Computed properties of FeCo8Se4S4 (I4/mmm)

FeCo8Se4S4 was modelled from FeCo8S8 (Fm-3m) by replacing 50% of the S by Se in an ordered pattern.

We optimised the atoms and lattice with plane-wave PBEsol in VASP, keeping the symmetry. For comparison we relaxed it with the machine-learned potential PET-OMat-S.

Computing times, on virtual CPUs of a shared server
Method | k-points | One run
PBEsol (VASP) | 6×6×6 | not given
r2SCAN (GPAW) | 6×6×6 | 15 min on 8 CPUs
PET-OMat-S | n/a | under 1 s on 1 CPU
One run is the wall time to compute the 17-atom cell from scratch, at fixed geometry with those k-points, plus any analysis of its bands, orbitals and charges, which differs between methods.

The properties listed below are for a state with no moment on Co or Fe. The formation energy's elemental references include the S8 molecule. The density of states is a broadened average over interpolated bands, and can be 20% or more from the value at the Fermi level itself.

Property | PBEsol | PET-OMat-S
Formation energy (eV/atom) | −0.445 | −0.315
Volume per atom (Å³) | 14.24 | 15.11
Bulk modulus (GPa) | n/a | 121
Density of states within 0.4 eV of E_F (states/eV per atom) | 0.53 | n/a

It has no band gap in PBEsol, and the states at the Fermi level are mainly Co d.

At 0 K, PET-OMat-S finds no imaginary vibration at the zone centre.

{"space_group": "I4/mmm (No. 139)", "abc_angstrom": [6.9, 6.9, 10.168], "angles": [90, 90, 90], "sites": [["Se", "4d", 0, 0.5, 0.25], ["S", "8h", 0.2647, 0.2647, 0], ["Se", "4e", 0, 0, 0.2661], ["Fe", "2b", 0, 0, 0.5], ["Co", "16n", 0, 0.2491, 0.117]]}